Trigonal SnCSi6 from first principles

SnCSi6 was derived from SnGeSi6 (R3m; itself made from GeSi7 by substitution) by replacing Ge by C.

VASP relaxed the cell in PBE, with PBE PAW potentials (C, Si, Sn_d), a 520 eV cutoff, Gaussian smearing of 0.1 eV. A copy was also relaxed with the machine-learned potential PET-OMAD-S.

Computing times, on virtual CPUs of a shared server
Method | k-points | One run
PBE (VASP) | 7×7×7 | 1.7 min on 1 CPU
SCAN (VASP) | 7×7×7 | 5.5 min on 1 CPU
PET-OMAD-S | n/a | under 1 s on 1 CPU
One run is the wall time to compute the 8-atom cell from scratch, at fixed geometry with those k-points, plus any analysis of its bands, orbitals and charges, which differs between methods.

The density of states is a broadened average over interpolated bands, and can be 20% or more from the value at the Fermi level itself. The orbitals' densities at the program's own Fermi level add up to more than the PBE density of states. Two such values in three are over 10% too low, and some by half. The formation energy's elemental references include diamond-cubic C.

Formation energy (eV/atom): PBE gives 0.281, PET-OMAD-S gives 0.239
Volume per atom (Å³): PBE gives 19.07, PET-OMAD-S gives 18.60
Bulk modulus (GPa): PET-OMAD-S gives 95
Density of states at E_F (states/eV per atom): PBE gives 0.09
Highest phonon at Γ (cm⁻¹): PBE gives 544, PET-OMAD-S gives 580

It has no band gap in PBE.

At 0 K, PBE finds no imaginary vibration at the zone centre. In PBE it is unstable against its elements.

data_SnCSi6
_symmetry_space_group_name_H-M 'R3m'
_symmetry_Int_Tables_number 160
_cell_length_a 7.521
_cell_length_b 7.521
_cell_length_c 9.34
_cell_angle_alpha 90
_cell_angle_beta 90
_cell_angle_gamma 120
loop_
_atom_site_label
_atom_site_fract_x
_atom_site_fract_y
_atom_site_fract_z
Si1 0.1486 0.2971 0.0772
Si2 0.1562 0.3125 0.3283
C1 0 0 0.0141
Sn1 0 0 0.7693